Relaxed structures: ZnSe

Biaxial strain was applied to ZnSe in the (0001) plane. Positive strain is tensile. The atoms and the rest of the lattice relaxed, so that the only stress is the imposed one.

ZnSe (P63mc), -1% biaxial strain in the (0001) plane, relaxed in PBE (VASP):
{"group": "P6_3mc", "cell": {"a": 4.01, "c": 6.689}, "sites": [["Se", "2b", "1/3", "2/3", 0.3733], ["Zn", "2b", "1/3", "2/3", 0.0017]]}

ZnSe (P63mc), +1% biaxial strain in the (0001) plane, relaxed in PBE (VASP):
{"group": "P6_3mc", "cell": {"a": 4.091, "c": 6.615}, "sites": [["Se", "2b", "1/3", "2/3", 0.3758], ["Zn", "2b", "1/3", "2/3", 0.9992]]}

ZnSe (P63mc), +2% biaxial strain in the (0001) plane, relaxed in PBE (VASP):
{"group": "P6_3mc", "cell": {"a": 4.131, "c": 6.58}, "sites": [["Se", "2b", "1/3", "2/3", 0.377], ["Zn", "2b", "1/3", "2/3", 0.998]]}

ZnSe (P63mc), +2% biaxial strain in the (0001) plane, other dimensions held, relaxed in PBE (VASP):
{"group": "P6_3mc", "cell": {"a": 4.131, "c": 6.652}, "sites": [["Se", "2b", "1/3", "2/3", 0.3761], ["Zn", "2b", "1/3", "2/3", 0.9989]]}
